Orthorhombic PtCoGeSi from first principles

This crystal was derived from PtNiGeSi (Pmc21; itself made from PdNiSi2 by substitution) by replacing Ni by Co.

Quantum ESPRESSO relaxed the cell in PBEsol, with GBRV 1.5 ultrasoft PBEsol pseudopotentials, cutoffs of 45 Ry for the orbitals and 360 Ry for the density, and Gaussian smearing of 0.1 eV. A copy was also relaxed with the machine-learned potential SevenNet-0 and PBE (VASP).

Computing times, on virtual CPUs of a shared server
Method | k-points | One run
PBEsol (Quantum ESPRESSO) | 11×7×7 | 2.3 min on 6 CPUs
PBE (VASP) | 11×7×7 | not given
r2SCAN (VASP) | 11×7×7 | not given
SevenNet-0 | n/a | under 1 s on 1 CPU
One run is the wall time to compute the 8-atom cell from scratch, at fixed geometry with those k-points, plus any analysis of its bands, orbitals and charges, which differs between methods.

The density of states is a broadened average over interpolated bands, and can be 20% or more from the value at the Fermi level itself. The properties listed below are for a state with no moment on Co.

Formation energy (eV/atom): PBEsol gives −0.544, SevenNet-0 gives −0.495, PBE gives −0.481
Volume per atom (Å³): PBEsol gives 13.71, SevenNet-0 gives 14.17, PBE gives 14.28
Bulk modulus (GPa): SevenNet-0 gives 137
Density of states at E_F (states/eV per atom): PBEsol gives 0.23, PBE gives 0.25

It has no band gap in PBEsol.

At 0 K, SevenNet-0 finds no imaginary vibration in a supercell of 32 atoms.

data_PtCoGeSi
_symmetry_space_group_name_H-M 'Pmc21'
_symmetry_Int_Tables_number 26
_cell_length_a 3.428
_cell_length_b 6.03
_cell_length_c 5.307
_cell_angle_alpha 90
_cell_angle_beta 90
_cell_angle_gamma 90
loop_
_atom_site_label
_atom_site_fract_x
_atom_site_fract_y
_atom_site_fract_z
Si1 0 0.1351 0.6929
Co1 0.5 0.044 0.9965
Ge1 0.5 0.3084 0.3226
Pt1 0 0.574 0.4881